Trigonal Sc4Ir2Pt from first principles

The starting structure is a calculated one from the Alexandria database (agm005976989).

We optimised the atoms and lattice with plane-wave r2SCAN in VASP, keeping the symmetry. For comparison we relaxed it with PBEsol (Quantum ESPRESSO) and the machine-learned potential PET-MAD-S 1.6.

Computing times, on virtual CPUs of a shared Intel Xeon server
Method | k-points | One run
r2SCAN (VASP) | 10×10×10 | not given
PBEsol (Quantum ESPRESSO) | 10×10×10 | 4.1 min on 8 CPUs
r2SCAN-L (VASP) | 10×10×10 | not given
PET-MAD-S 1.6 | n/a | under 1 s on 1 CPU
One run is the wall time to compute the 7-atom cell from scratch, at fixed geometry with those k-points, plus any analysis of its bands, orbitals and charges, which differs between methods.

The density of states is a broadened average over interpolated bands, and can be 20% or more from the value at the Fermi level itself.

The crystal is trigonal (R-3m). Its primitive cell in extended XYZ format, in Å:
7
Lattice="-2.2719 3.9351 0 2.2719 3.9351 0 -2.2719 -1.3117 -7.3948" pbc="T T T"
Sc 0 2.623 -4.553
Sc -2.272 3.935 -2.842
Sc -2.272 1.312 -6.372
Sc 0 5.247 -1.022
Ir 0 2.623 -1.822
Ir -2.272 3.935 -5.573
Pt 0 0 0

At 0 K, PET-MAD-S 1.6 finds no imaginary vibration in a supercell of 56 atoms.

Method | Formation energy (eV/atom) | Volume per atom (Å³) | Bulk modulus (GPa) | Density of states at E_F (states/eV per atom)
r2SCAN | −1.109 | 18.89 | n/a | 0.51
PBEsol | −0.970 | 18.36 | n/a | 0.51
PET-MAD-S 1.6 | −1.063 | 18.82 | 122 | n/a

It has no band gap in r2SCAN.